Relaxed structures: GeSi3O8

In GeSi3O8, one Si atom in 12 (site 1 of 2) was replaced by B or Al. All runs used one cell of 48 atoms, in which the atoms and the lattice relaxed.

B substituting for Si (site 1 of 2) in GeSi3O8 (P2/m), 1 in 12, relaxed in PBEsol (VASP):
48
Lattice="4.2615 5.4533 -0.0119 4.2615 -5.4533 -0.0119 -4.2378 0 -8.5522" pbc="T T T"
O -1.25 -2.726 -7.672
O 3.011 -0.004 -7.684
O -1.25 -0.001 -7.644
O -1.25 2.724 -7.644
O 0.788 -4.092 -7.2
O 0.811 -1.382 -7.177
O 0.811 4.105 -7.177
O 0.81 1.361 -7.14
Si -0.02 -2.733 -6.387
Si 0.05 -0.03 -6.365
Si 4.241 0.002 -6.399
Si 0.05 2.753 -6.365
O 3.462 -1.351 -5.555
O -0.866 1.361 -5.564
O 3.425 1.361 -5.577
O -0.799 -1.379 -5.543
O 1.381 -2.831 -5.16
O 5.642 0.101 -5.172
B 2.062 -4.092 -5.114
O 1.321 -0.027 -5.089
O 1.321 2.75 -5.089
Si 2.13 1.361 -4.275
Si 2.191 -1.416 -4.225
Si 2.191 4.139 -4.225
O 2.953 0.015 -3.462
O 2.953 2.708 -3.462
O 3.041 -2.624 -3.435
O -1.221 -0.106 -3.423
O 0.867 -1.412 -3.012
O 5.129 -1.318 -3.024
O 0.839 1.361 -3.013
O 5.04 1.361 -2.949
Si 4.241 -2.713 -2.243
Si -0.02 -0.018 -2.231
Si 4.276 0.038 -2.207
Si 4.276 2.685 -2.207
O 3.482 -4.092 -1.395
O 3.504 -1.334 -1.365
O 3.504 4.057 -1.365
O 3.44 1.361 -1.332
O 5.51 -2.723 -0.904
O 1.248 -0.007 -0.893
O 5.524 -0.003 -0.871
O 5.524 2.726 -0.871
Ge 2.144 -1.352 -0.023
Ge 6.405 -1.378 -0.035
Ge 2.125 1.361 -0.021
Ge 6.407 1.361 -0.043

Al substituting for Si (site 1 of 2) in GeSi3O8 (P2/m), 1 in 12, relaxed in PBEsol (VASP):
{"group": "C2/m", "cell": {"a": 8.525, "b": 10.973, "c": 9.504, "beta": 116.12}, "sites": [["Al", "2c", 0, 0, 0.5], ["Ge", "4e", 0.25, 0.25, 0], ["Ge", "4i", 0.2477, 0, 0.9995], ["O", "4i", 0.0112, 0, 0.8364], ["O", "4i", 0.0163, 0.5, 0.8416], ["O", "4i", 0.227, 0.5, 0.6478], ["O", "4i", 0.2347, 0, 0.6534], ["O", "8j", 0.0119, 0.2516, 0.8403], ["O", "8j", 0.0475, 0.3755, 0.4041], ["O", "8j", 0.0509, 0.1316, 0.4023], ["O", "8j", 0.1976, 0.1252, 0.1033], ["O", "8j", 0.2007, 0.3752, 0.1036], ["O", "8j", 0.2265, 0.2491, 0.6501], ["Si", "2d", 0, 0.5, 0.5], ["Si", "4h", 0, 0.2494, 0.5], ["Si", "8j", 0.1271, 0.3763, 0.2557], ["Si", "8j", 0.1278, 0.1264, 0.2586]]}
